Relaxed structures: HfSSe

Sheets with different numbers of (100) layers were taken from layered HfSSe, stacked as in the bulk. Indices refer to the conventional cell of the ordered crystal (C2/m). On the hexagonal axes of the simpler crystal in which S and Se aren't told apart, (100) is of the type {0001}. Each sheet stands free in vacuum, and its atoms and in-plane lattice relaxed.

A sheet of HfSSe (C2/m), 5 layers, relaxed in r2SCAN+D3(BJ) (VASP):
30
Lattice="6.3698 0 0 0 3.6825 0 0 0 40.1492" pbc="T T F"
Se 5.317 1.841 6.238
S 2.131 0 6.452
Hf 0.007 0 7.835
Hf 3.195 1.841 7.848
S 4.265 0 9.242
Se 1.057 1.841 9.43
Se 2.228 0 12.367
S 5.4 1.841 12.564
Hf 0.098 0 13.96
Hf 3.283 1.841 13.96
S 1.165 1.841 15.356
Se 4.337 0 15.552
Se 5.508 1.841 18.482
S 2.31 0 18.678
Hf 0.193 0 20.075
Hf 3.378 1.841 20.075
S 4.445 0 21.471
Se 1.247 1.841 21.667
Se 2.418 0 24.597
S 5.59 1.841 24.793
Hf 0.288 0 26.189
Hf 3.473 1.841 26.19
S 1.355 1.841 27.585
Se 4.527 0 27.782
Se 5.698 1.841 30.719
S 2.49 0 30.907
Hf 0.378 0 32.315
Hf 3.56 1.841 32.302
S 4.625 0 33.697
Se 1.438 1.841 33.911

A sheet of HfSSe (C2/m), 5 layers, relaxed in PBE+D3(BJ) (VASP):
30
Lattice="6.3239 0 0 0 3.6579 0 0 0 40.1492" pbc="T T F"
Se 5.271 1.829 6.479
S 2.111 0 6.702
Hf 0.001 0 8.107
Hf 3.168 1.829 8.121
S 4.229 0 9.541
Se 1.042 1.829 9.728
Se 2.209 0 12.481
S 5.36 1.829 12.68
Hf 0.095 0 14.1
Hf 3.256 1.829 14.1
S 1.154 1.829 15.521
Se 4.302 0 15.718
Se 5.469 1.829 18.456
S 2.294 0 18.654
Hf 0.191 0 20.075
Hf 3.353 1.829 20.075
S 4.412 0 21.495
Se 1.238 1.829 21.693
Se 2.404 0 24.431
S 5.553 1.829 24.628
Hf 0.288 0 26.049
Hf 3.45 1.829 26.049
S 1.347 1.829 27.469
Se 4.498 0 27.669
Se 5.664 1.829 30.421
S 2.478 0 30.609
Hf 0.382 0 32.042
Hf 3.539 1.829 32.028
S 4.595 0 33.447
Se 1.436 1.829 33.67
